Relaxed structures: K4ZnP2

Films of K4ZnP2 with (11-20) faces were cut to different thicknesses. Each has the bulk's composition, and bare surfaces. The in-plane lattice was held at the bulk's, and all atoms relaxed.

K4ZnP2 (R-3m), relaxed in PBE (GPAW):
{"group": "R-3m", "cell": {"a": 5.657, "c": 26.266}, "sites": [["K", "6c", 0, 0, 0.2085], ["K", "6c", 0, 0, 0.3858], ["P", "6c", 0, 0, 0.0847], ["Zn", "3a", 0, 0, 0]]}

The (11-20) surface of K4ZnP2 (R-3m), 5.7 Å film, relaxed in PBE (GPAW):
14
Lattice="9.3448 0 0 -3.4245 9.1802 0 0 0 15.8285" pbc="T T F"
K 7.245 1.619 6.208
K -1.325 7.561 6.208
K 2.608 2.789 6.509
K 3.313 6.392 6.509
P 5.462 4.134 7.186
P 0.458 5.046 7.186
Zn -1.712 4.59 7.277
Zn 0 0 8.552
P 2.17 0.456 8.643
P 3.75 8.724 8.643
K 5.025 1.801 9.32
K 0.895 7.379 9.32
K 0.388 2.971 9.621
K 5.533 6.209 9.621

The (11-20) surface of K4ZnP2 (R-3m), 8.5 Å film, relaxed in PBE (GPAW):
21
Lattice="9.3448 0 0 -3.4245 9.1802 0 0 0 18.657" pbc="T T F"
Zn -1.712 4.59 6.445
K 7.248 1.272 6.516
K 2.512 2.848 6.511
K 3.408 6.332 6.511
K -1.328 7.908 6.516
P 5.518 3.891 6.64
P 0.402 5.289 6.64
Zn 0 0 9.328
P 2.12 0.66 9.328
K 5.028 2.024 9.328
K -0.021 3.462 9.328
K 5.941 5.718 9.328
K 0.892 7.157 9.328
P 3.8 8.52 9.328
P 5.518 3.891 12.017
P 0.402 5.289 12.017
K 7.248 1.272 12.141
K 2.512 2.848 12.146
K 3.408 6.332 12.146
K -1.328 7.908 12.141
Zn -1.712 4.59 12.212

The (11-20) surface of K4ZnP2 (R-3m), 11.3 Å film, relaxed in PBE (GPAW):
28
Lattice="9.3448 0 0 -3.4245 9.1802 0 0 0 21.4854" pbc="T T F"
K 7.234 1.295 6.418
K -1.314 7.885 6.418
K 2.513 2.843 6.544
K 3.408 6.337 6.544
Zn -1.712 4.59 6.63
P 5.517 3.895 6.785
P 0.403 5.285 6.785
Zn 0 0 9.063
P 2.11 0.695 9.112
P 3.811 8.485 9.112
K 5.088 1.949 9.398
K 0.064 3.479 9.442
K 5.857 5.702 9.442
K 0.832 7.231 9.398
K 7.569 1.111 12.044
K -1.649 8.069 12.044
K 2.544 2.641 12.088
K 3.376 6.539 12.088
P 5.523 3.895 12.374
Zn -1.712 4.59 12.422
P 0.397 5.285 12.374
P 2.116 0.695 14.701
P 3.805 8.485 14.701
Zn 0 0 14.855
K 5.12 1.747 14.941
K 0.8 7.434 14.941
K 0.398 3.295 15.067
K 5.522 5.885 15.067

The (11-20) surface of K4ZnP2 (R-3m), 14.1 Å film, relaxed in PBE (GPAW):
35
Lattice="9.3448 0 0 -3.4245 9.1802 0 0 0 24.3139" pbc="T T F"
K 7.242 1.275 6.451
K 2.518 2.846 6.515
Zn -1.712 4.59 6.521
K 3.402 6.334 6.515
K -1.322 7.906 6.451
P 5.52 3.884 6.695
P 0.4 5.296 6.695
Zn 0 0 9.172
P 2.106 0.708 9.2
P 3.814 8.473 9.2
K 5.085 1.973 9.366
K 0.052 3.472 9.35
K 5.869 5.708 9.35
K 0.835 7.207 9.366
K 7.456 1.032 12.157
K 2.491 2.698 12.157
P 5.543 3.832 12.157
Zn -1.712 4.59 12.157
P 0.378 5.348 12.157
K 3.429 6.482 12.157
K -1.536 8.148 12.157
K 5.085 1.973 14.948
K 0.835 7.207 14.948
K 0.052 3.472 14.963
K 5.869 5.708 14.963
Zn 0 0 15.142
P 2.106 0.708 15.114
P 3.814 8.473 15.114
P 5.52 3.884 17.618
P 0.4 5.296 17.618
K 2.518 2.846 17.799
Zn -1.712 4.59 17.793
K 3.402 6.334 17.799
K 7.242 1.275 17.863
K -1.322 7.906 17.863
